Relaxed structures: BaTiPb2O6

In BaTiPb2O6, every Ba atom was replaced by Ca or Sr. Each began in the structure of BaTiPb2O6, and the atoms and the lattice relaxed within its symmetry.

CaTiPb2O6 (P4mm), unstable to distortion according to a learned potential, relaxed in PBEsol (VASP):
{"group": "P4mm", "cell": {"a": 3.881, "c": 9.283}, "sites": [["Ca", "1b", 0.5, 0.5, 0.2929], ["O", "1a", 0, 0, 0.2158], ["O", "1a", 0, 0, 0.7543], ["O", "2c", 0, 0.5, 0.4385], ["O", "2c", 0, 0.5, 0.9891], ["Pb", "1a", 0, 0, 0.5314], ["Pb", "1b", 0.5, 0.5, 0.821], ["Ti", "1a", 0, 0, 0.0295]]}

SrTiPb2O6 (P4mm), relaxed in PBEsol (VASP):
{"group": "P4mm", "cell": {"a": 3.949, "c": 8.988}, "sites": [["O", "1a", 0, 0, 0.2145], ["O", "1a", 0, 0, 0.7654], ["O", "2c", 0, 0.5, 0.4475], ["O", "2c", 0, 0.5, 0.9924], ["Pb", "1a", 0, 0, 0.5321], ["Pb", "1b", 0.5, 0.5, 0.8181], ["Sr", "1b", 0.5, 0.5, 0.2699], ["Ti", "1a", 0, 0, 0.0203]]}

CaTiPb2O6 (P4mm), held on the lattice of BaTiPb2O6, relaxed in r2SCAN (VASP):
{"group": "P4mm", "cell": {"a": 4.003, "c": 9.185}, "sites": [["Ca", "1b", 0.5, 0.5, 0.2956], ["O", "1a", 0, 0, 0.213], ["O", "1a", 0, 0, 0.754], ["O", "2c", 0, 0.5, 0.4416], ["O", "2c", 0, 0.5, 0.9888], ["Pb", "1a", 0, 0, 0.5282], ["Pb", "1b", 0.5, 0.5, 0.8237], ["Ti", "1a", 0, 0, 0.0247]]}

CaTiPb2O6 (P4mm), held on the lattice of BaTiPb2O6, relaxed in PBEsol (VASP):
{"group": "P4mm", "cell": {"a": 3.979, "c": 9.16}, "sites": [["Ca", "1b", 0.5, 0.5, 0.295], ["O", "1a", 0, 0, 0.2144], ["O", "1a", 0, 0, 0.7547], ["O", "2c", 0, 0.5, 0.4386], ["O", "2c", 0, 0.5, 0.99], ["Pb", "1a", 0, 0, 0.5281], ["Pb", "1b", 0.5, 0.5, 0.8246], ["Ti", "1a", 0, 0, 0.0259]]}
